Relaxed structures: Mg3S2Te

In Mg3S2Te, one Mg atom in 12 (next to 1 S and 3 Te) was replaced by Al, Zn or Sb. All runs used one cell of 24 atoms, in which the atoms and the lattice relaxed.

Mg3S2Te (P3m1), relaxed in r2SCAN:
{"group": "P3m1", "cell": {"a": 4.181, "c": 10.319}, "sites": [["Mg", "1a", 0, 0, 0.0276], ["Mg", "1b", "1/3", "2/3", 0.641], ["Mg", "1c", "2/3", "1/3", 0.3342], ["S", "1a", 0, 0, 0.2649], ["S", "1c", "2/3", "1/3", 0.5716], ["Te", "1b", "1/3", "2/3", 0.9108]]}

Al substituting for Mg (next to 1 S and 3 Te) in Mg3S2Te (P3m1), 1 in 12, spin-polarized, relaxed in r2SCAN:
{"group": "P3m1", "cell": {"a": 8.323, "c": 10.349}, "sites": [["Al", "1a", 0, 0, 0.9754], ["Mg", "1b", "1/3", "2/3", 0.6632], ["Mg", "1c", "2/3", "1/3", 0.3635], ["Mg", "3d", 0.1665, 0.333, 0.3613], ["Mg", "3d", 0.3338, 0.1669, 0.6662], ["Mg", "3d", 0.5031, 0.0063, 0.9676], ["S", "1a", 0, 0, 0.7473], ["S", "1b", "1/3", "2/3", 0.4259], ["S", "3d", 0, 0.5, 0.7334], ["S", "3d", 0.3316, 0.1658, 0.4293], ["Te", "1c", "2/3", "1/3", 0.0935], ["Te", "3d", 0.1643, 0.3285, 0.086]]}

Al substituting for Mg (next to 1 S and 3 Te) in Mg3S2Te (P3m1), 1 in 12, spin-polarized, relaxed in PBE:
{"group": "P3m1", "cell": {"a": 8.387, "c": 10.409}, "sites": [["Al", "1a", 0, 0, 0.9763], ["Mg", "1b", "1/3", "2/3", 0.6621], ["Mg", "1c", "2/3", "1/3", 0.3652], ["Mg", "3d", 0.1663, 0.3325, 0.3623], ["Mg", "3d", 0.3338, 0.1669, 0.6669], ["Mg", "3d", 0.5037, 0.0074, 0.9664], ["S", "1a", 0, 0, 0.7495], ["S", "1b", "1/3", "2/3", 0.4242], ["S", "3d", 0.0003, 0.5001, 0.7325], ["S", "3d", 0.3312, 0.1656, 0.4296], ["Te", "1c", "2/3", "1/3", 0.094], ["Te", "3d", 0.1644, 0.3288, 0.0852]]}

Zn substituting for Mg (next to 1 S and 3 Te) in Mg3S2Te (P3m1), 1 in 12, relaxed in r2SCAN:
{"group": "P3m1", "cell": {"a": 8.339, "c": 10.248}, "sites": [["Mg", "1b", "1/3", "2/3", 0.6636], ["Mg", "1c", "2/3", "1/3", 0.3631], ["Mg", "3d", 0.166, 0.3319, 0.3567], ["Mg", "3d", 0.33, 0.165, 0.6691], ["Mg", "3d", 0.5008, 0.0015, 0.9712], ["S", "1a", 0, 0, 0.747], ["S", "1b", "1/3", "2/3", 0.4239], ["S", "3d", 0.0002, 0.5001, 0.7335], ["S", "3d", 0.3314, 0.1657, 0.4296], ["Te", "1c", "2/3", "1/3", 0.0917], ["Te", "3d", 0.1633, 0.3267, 0.0841], ["Zn", "1a", 0, 0, 0.9783]]}

Zn substituting for Mg (next to 1 S and 3 Te) in Mg3S2Te (P3m1), 1 in 12, relaxed in PBE:
{"group": "P3m1", "cell": {"a": 8.391, "c": 10.319}, "sites": [["Mg", "1b", "1/3", "2/3", 0.6637], ["Mg", "1c", "2/3", "1/3", 0.3631], ["Mg", "3d", 0.166, 0.332, 0.3571], ["Mg", "3d", 0.3302, 0.1651, 0.6688], ["Mg", "3d", 0.5008, 0.0015, 0.971], ["S", "1a", 0, 0, 0.7464], ["S", "1b", "1/3", "2/3", 0.4242], ["S", "3d", 0.0002, 0.5001, 0.7334], ["S", "3d", 0.3315, 0.1657, 0.4295], ["Te", "1c", "2/3", "1/3", 0.0917], ["Te", "3d", 0.1636, 0.3271, 0.0845], ["Zn", "1a", 0, 0, 0.9781]]}

Sb substituting for Mg (next to 1 S and 3 Te) in Mg3S2Te (P3m1), 1 in 12, spin-polarized, relaxed in r2SCAN:
{"group": "P3m1", "cell": {"a": 8.328, "c": 10.666}, "sites": [["Mg", "1b", "1/3", "2/3", 0.6701], ["Mg", "1c", "2/3", "1/3", 0.3463], ["Mg", "3d", 0.1667, 0.3333, 0.3727], ["Mg", "3d", 0.3319, 0.1659, 0.656], ["Mg", "3d", 0.501, 0.0021, 0.9628], ["S", "1a", 0, 0, 0.6863], ["S", "1b", "1/3", "2/3", 0.4407], ["S", "3d", 0.3422, 0.1711, 0.4224], ["S", "3d", 0.5007, 0.0013, 0.7347], ["Sb", "1a", 0, 0, 0.0104], ["Te", "1c", "2/3", "1/3", 0.0803], ["Te", "3d", 0.1839, 0.3678, 0.1068]]}

Sb substituting for Mg (next to 1 S and 3 Te) in Mg3S2Te (P3m1), 1 in 12, spin-polarized, relaxed in PBE:
{"group": "P3m1", "cell": {"a": 8.368, "c": 10.741}, "sites": [["Mg", "1b", "1/3", "2/3", 0.6701], ["Mg", "1c", "2/3", "1/3", 0.3474], ["Mg", "3d", 0.1667, 0.3335, 0.3726], ["Mg", "3d", 0.332, 0.166, 0.6563], ["Mg", "3d", 0.5013, 0.0026, 0.9627], ["S", "1a", 0, 0, 0.6891], ["S", "1b", "1/3", "2/3", 0.4407], ["S", "3d", 0.3417, 0.1708, 0.4231], ["S", "3d", 0.5007, 0.0014, 0.7347], ["Sb", "1a", 0, 0, 0.0041], ["Te", "1c", "2/3", "1/3", 0.0814], ["Te", "3d", 0.1832, 0.3665, 0.1064]]}
